Orthorhombic AlC2N from first principles

This crystal was modelled from BC2N (P2221) by replacing B by Al.

How was it computed?
PBEsol: plane-wave DFT (Quantum ESPRESSO), gave the structure
SevenNet-0: machine-learned potential, relaxed for itself
rSCAN: meta-GGA DFT (VASP), at the PBEsol geometry

Computing times, on virtual CPUs of a shared server
Method | k-points | One run
PBEsol (Quantum ESPRESSO) | 10×10×10 | 98 s on 8 CPUs
rSCAN (VASP) | 10×10×10 | not given
SevenNet-0 | n/a | under 1 s on 1 CPU
One run is the wall time to compute the 8-atom cell from scratch, at fixed geometry with those k-points, plus any analysis of its bands, orbitals and charges, which differs between methods.

A machine-learned potential finds that this structure, once disturbed, distorts and gains at least 470 meV per atom. The formation energy's elemental references include diamond-cubic C. In PBEsol, the conduction edge lies off the points of symmetry and was only roughly located, which at times puts the electron mass 10% or more off.

Where are the atoms?
The crystal is orthorhombic (P2221). Its primitive cell in extended XYZ format, in Å:
8
Lattice="4.3364 0 0 0 3.82 0 0 0 3.8943" pbc="T T T"
Al 0 2.877 0.974
Al 0 0.943 2.921
C 2.168 0.995 0.974
C 2.168 2.825 2.921
C 3.021 1.91 0
C 1.315 1.91 1.947
N 1.307 0 0
N 3.03 0 1.947

Al has 2 C at 1.90 and 2 N at 1.88 Å.

What is known of its stability?
At 0 K, SevenNet-0 finds no imaginary vibration in a supercell of 64 atoms. In PBEsol it is unstable against its elements.

What does the calculation predict?
Property | Method and value
Band gap (eV) | PBEsol gives 0.47, rSCAN gives 0.90
Formation energy (eV/atom) | PBEsol gives 0.374, SevenNet-0 gives 0.330
Volume per atom (Å³) | PBEsol gives 8.06, SevenNet-0 gives 8.18
Bulk modulus (GPa) | SevenNet-0 gives 277
Harmonic-mean electron mass (m_e) | PBEsol gives 0.547, rSCAN gives 0.599
Harmonic-mean hole mass (m_e) | PBEsol gives 0.46, rSCAN gives 0.51

In PBEsol the gap is nearly direct; the valence edge is mainly C p and N p; the conduction edge is mainly C p and N s.